Relaxed structures: Na2AcYSe4

In Na2AcYSe4, every Y atom was replaced by Sc, La or Lu. Each began in the structure of Na2AcYSe4, and the atoms and the lattice relaxed within its symmetry.

Na2AcYSe4 (P2/m), relaxed in optB86b-vdW (VASP):
{"group": "P2/m", "cell": {"a": 7.344, "b": 4.295, "c": 7.463, "beta": 109.74}, "sites": [["Ac", "1g", 0.5, 0, 0.5], ["Na", "1a", 0, 0, 0], ["Na", "1f", 0, 0.5, 0.5], ["Se", "2m", 0.2645, 0, 0.7707], ["Se", "2n", 0.2557, 0.5, 0.2333], ["Y", "1e", 0.5, 0.5, 0]]}

Na2AcScSe4 (P2/m), relaxed in PBEsol (our DFT code):
{"group": "P2/m", "cell": {"a": 7.276, "b": 4.181, "c": 7.31, "beta": 109.41}, "sites": [["Ac", "1g", 0.5, 0, 0.5], ["Na", "1a", 0, 0, 0], ["Na", "1e", 0.5, 0.5, 0], ["Sc", "1f", 0, 0.5, 0.5], ["Se", "2m", 0.2164, 0, 0.7236], ["Se", "2n", 0.2218, 0.5, 0.2627]]}

Na2AcLaSe4 (P2/m), relaxed in PBEsol (our DFT code):
{"group": "P2/m", "cell": {"a": 7.3, "b": 4.398, "c": 7.62, "beta": 110.36}, "sites": [["Ac", "1g", 0.5, 0, 0.5], ["La", "1e", 0.5, 0.5, 0], ["Na", "1a", 0, 0, 0], ["Na", "1f", 0, 0.5, 0.5], ["Se", "2m", 0.2601, 0, 0.76], ["Se", "2n", 0.2556, 0.5, 0.2448]]}

Na2AcLuSe4 (P2/m), relaxed in PBEsol (our DFT code):
{"group": "P2/m", "cell": {"a": 7.328, "b": 4.234, "c": 7.364, "beta": 109.56}, "sites": [["Ac", "1g", 0.5, 0, 0.5], ["Lu", "1e", 0.5, 0.5, 0], ["Na", "1a", 0, 0, 0], ["Na", "1f", 0, 0.5, 0.5], ["Se", "2m", 0.2702, 0, 0.7763], ["Se", "2n", 0.2595, 0.5, 0.2292]]}

Na2AcLuSe4 (P2/m), relaxed in optB86b-vdW (VASP):
{"group": "P2/m", "cell": {"a": 7.346, "b": 4.258, "c": 7.405, "beta": 109.58}, "sites": [["Ac", "1g", 0.5, 0, 0.5], ["Lu", "1e", 0.5, 0.5, 0], ["Na", "1a", 0, 0, 0], ["Na", "1f", 0, 0.5, 0.5], ["Se", "2m", 0.2677, 0, 0.7752], ["Se", "2n", 0.2571, 0.5, 0.2292]]}

Na2AcLaSe4 (P2/m), held on the lattice of Na2AcYSe4, relaxed in r2SCAN (our DFT code):
{"group": "P2/m", "cell": {"a": 7.39, "b": 4.318, "c": 7.503, "beta": 109.75}, "sites": [["Ac", "1g", 0.5, 0, 0.5], ["La", "1e", 0.5, 0.5, 0], ["Na", "1a", 0, 0, 0], ["Na", "1f", 0, 0.5, 0.5], ["Se", "2m", 0.2538, 0, 0.7576], ["Se", "2n", 0.2492, 0.5, 0.2427]]}

Na2AcLaSe4 (P2/m), held on the lattice of Na2AcYSe4, relaxed in PBEsol (our DFT code):
{"group": "P2/m", "cell": {"a": 7.322, "b": 4.274, "c": 7.426, "beta": 109.74}, "sites": [["Ac", "1g", 0.5, 0, 0.5], ["La", "1e", 0.5, 0.5, 0], ["Na", "1a", 0, 0, 0], ["Na", "1f", 0, 0.5, 0.5], ["Se", "2m", 0.2547, 0, 0.7582], ["Se", "2n", 0.2497, 0.5, 0.2425]]}
